Relaxed structures: Ga6PAs3Sb2

One point defect at a time was put into Ga6PAs3Sb2: As-on-Ga antisite (next to 2 As and 2 Sb); Sb vacancy; O interstitial. The perfect cell has 24 atoms. Its lattice was held, and the atoms relaxed.

Ga6PAs3Sb2 (C222), relaxed in r2SCAN:
{"group": "C222", "cell": {"a": 5.792, "b": 17.333, "c": 5.787}, "sites": [["As", "2c", 0, 0.5, 0.5], ["As", "4h", 0, 0.1619, 0.5], ["Ga", "4k", 0.25, 0.25, 0.7218], ["Ga", "8l", 0.236, 0.0778, 0.2481], ["P", "2a", 0, 0, 0], ["Sb", "4g", 0, 0.3338, 0]]}

Ga6PAs3Sb2 (started in C222), relaxed in PBEsol (doubtful: it relaxed to a cell whose proportions differ from the given one's by over 8%):
{"group": "P2", "cell": {"a": 5.778, "b": 5.773, "c": 9.112, "beta": 108.48}, "sites": [["As", "1c", 0.5, 0.5001, 0], ["As", "2e", 0.1616, 0.5, 0.3231], ["Ga", "1b", 0, 0.7206, 0.5], ["Ga", "1d", 0.5, 0.2792, 0.5], ["Ga", "2e", 0.1583, 0.2475, 0.8447], ["Ga", "2e", 0.3137, 0.7525, 0.1554], ["P", "1a", 0, 0, 0], ["Sb", "2e", 0.3334, 0, 0.667]]}

A neutral As-on-Ga antisite (next to 2 As and 2 Sb) in Ga6PAs3Sb2 (C222), 24-atom cell, relaxed in r2SCAN:
24
Lattice="5.792 0 5.7867 -5.792 0 5.7867 2.896 -8.6666 0" pbc="T T T"
As 1.448 -4.333 1.823
As 3.133 -6.071 2.905
As -0.237 -2.596 2.905
Ga 4.383 -4.365 4.169
Ga -1.487 -4.302 4.169
Ga 1.595 -7.349 4.324
Ga 1.301 -1.317 4.324
Sb 0.033 -5.784 5.702
Sb 2.863 -2.882 5.702
Sb 5.835 -5.771 5.82
Sb -2.939 -2.896 5.82
P 0 0 5.833
Ga -1.382 -7.424 7.162
Ga 4.278 -1.243 7.162
Ga 4.237 -7.275 7.262
Ga 1.448 -4.333 7.338
Ga -1.341 -1.392 7.262
As 5.73 -8.62 8.7
As 2.867 -5.813 8.665
As 0.029 -2.854 8.665
As -2.834 -0.047 8.7
Ga 1.568 -7.3 10.132
Ga 1.328 -1.366 10.132
P 0 0 11.565

A neutral As-on-Ga antisite (next to 2 As and 2 Sb) in Ga6PAs3Sb2 (C222), 24-atom cell, relaxed in PBEsol (doubtful: it relaxed to a cell whose proportions differ from the given one's by over 8%):
24
Lattice="5.7779 0 5.7735 -5.7779 0 5.7735 2.8889 -8.6417 0" pbc="T T T"
As 1.444 -4.321 1.813
As 3.111 -6.034 2.901
As -0.222 -2.608 2.901
Ga -1.484 -4.305 4.155
Ga 4.373 -4.337 4.155
Ga 1.587 -7.329 4.318
Ga 1.302 -1.312 4.318
Sb 0.034 -5.765 5.695
Sb 2.855 -2.877 5.695
Sb 5.814 -5.753 5.801
Sb -2.925 -2.889 5.801
P 0 0 5.818
Ga -1.388 -7.396 7.14
Ga 4.276 -1.246 7.14
Ga 4.231 -7.262 7.24
Ga -1.342 -1.379 7.24
Ga 1.444 -4.321 7.33
As 2.859 -5.809 8.644
As 0.03 -2.832 8.644
As 5.727 -8.602 8.683
As -2.838 -0.04 8.683
Ga 1.56 -7.283 10.113
Ga 1.329 -1.359 10.113
P 0 0 11.543

A neutral Sb vacancy in Ga6PAs3Sb2 (C222), 24-atom cell, spin-polarized, relaxed in r2SCAN:
23
Lattice="5.792 0 5.7867 -5.792 0 5.7867 2.896 -8.6666 0" pbc="T T T"
Ga 1.217 -4.495 1.873
As 2.932 -5.872 2.911
As -2.816 -0.033 2.858
As -0.059 -2.738 2.962
Ga 4.371 -4.317 4.196
Ga 1.436 -7.246 4.365
Ga -1.942 -3.819 4.374
Ga 1.385 -1.29 4.356
Sb 5.88 -5.837 5.749
Sb -0.223 -5.607 5.665
P -5.58 -0.155 5.7
P 2.856 -8.62 5.797
Sb 2.893 -2.877 5.802
Ga 4.52 -1.328 7.14
Ga -1.494 -7.326 7.157
Ga -1.387 -1.426 7.178
Ga 4.271 -7.299 7.284
Ga 1.393 -4.429 7.324
As -2.871 -0.004 8.644
As 2.919 -5.775 8.708
As 0.044 -2.861 8.652
Ga 1.691 -7.41 10.083
Ga 1.733 -1.683 10.103

A neutral Sb vacancy in Ga6PAs3Sb2 (C222), 24-atom cell, spin-polarized, relaxed in PBEsol (doubtful: it relaxed to a cell whose proportions differ from the given one's by over 8%):
23
Lattice="5.7779 0 5.7735 -5.7779 0 5.7735 2.8889 -8.6417 0" pbc="T T T"
Ga 1.194 -4.5 1.89
As -2.801 -0.03 2.84
As 2.932 -5.867 2.902
As -0.072 -2.723 2.98
Ga 4.357 -4.303 4.184
Ga 1.393 -1.269 4.342
Ga 1.436 -7.224 4.357
Ga -1.954 -3.711 4.463
Sb -0.224 -5.574 5.639
Sb 5.866 -5.834 5.722
P -5.561 -0.16 5.677
P 2.846 -8.595 5.785
Sb 2.877 -2.876 5.797
Ga -1.478 -7.306 7.129
Ga -1.412 -1.493 7.088
Ga 4.516 -1.334 7.116
Ga 4.25 -7.268 7.28
Ga 1.401 -4.445 7.326
As 0.04 -2.863 8.616
As -2.847 -0.027 8.592
As 2.948 -5.725 8.741
Ga 1.698 -7.404 10.036
Ga 1.705 -1.651 10.061

A neutral O interstitial in Ga6PAs3Sb2 (C222), 24-atom cell, relaxed in r2SCAN:
25
Lattice="5.792 0 5.7867 -5.792 0 5.7867 2.896 -8.6666 0" pbc="T T T"
P 0.043 -0.006 0.054
Ga 1.484 -4.237 1.578
As 2.925 -5.803 2.83
As 0.076 -2.776 2.985
As 2.964 -0.017 2.964
Ga 1.229 -7.086 4.014
Ga 4.399 -4.439 4.24
Ga -1.426 -4.284 4.237
Ga 1.575 -1.454 4.457
O 1.97 -8.551 4.846
Sb 5.848 -5.819 5.848
Sb 0.01 -5.741 5.845
Sb -2.821 -2.779 5.82
Sb 3.053 -2.978 5.891
P 0.151 -0.261 5.94
Ga 4.17 -7.274 7.172
Ga -1.474 -7.345 7.259
Ga 4.488 -1.334 7.306
Ga -1.256 -1.45 7.423
Ga 1.497 -4.337 7.466
As 5.641 -8.655 8.532
As 2.929 -5.847 8.748
As 0.068 -2.895 8.836
Ga 1.583 -7.329 10.198
Ga 1.417 -1.304 10.178

A neutral O interstitial in Ga6PAs3Sb2 (C222), 24-atom cell, relaxed in PBEsol (doubtful: it relaxed to a cell whose proportions differ from the given one's by over 8%):
25
Lattice="5.7779 0 5.7735 -5.7779 0 5.7735 2.8889 -8.6417 0" pbc="T T T"
P 0.044 -0.009 0.06
Ga 1.484 -4.208 1.577
As 2.911 -5.788 2.817
As 0.083 -2.759 2.989
As 2.957 -0.013 2.963
Ga 1.213 -7.069 3.995
Ga 4.387 -4.438 4.224
Ga -1.411 -4.275 4.227
Ga 1.588 -1.453 4.459
O 1.953 -8.57 4.79
Sb 5.842 -5.795 5.839
Sb 0.02 -5.725 5.841
Sb -2.804 -2.766 5.803
Sb 3.062 -2.981 5.89
P 0.143 -0.263 5.913
Ga 4.138 -7.236 7.134
Ga -1.471 -7.325 7.245
Ga 4.48 -1.325 7.301
Ga -1.253 -1.437 7.41
Ga 1.494 -4.317 7.462
As 5.604 -8.63 8.494
As 2.922 -5.828 8.736
As 0.064 -2.881 8.824
Ga 1.583 -7.311 10.183
Ga 1.414 -1.296 10.157
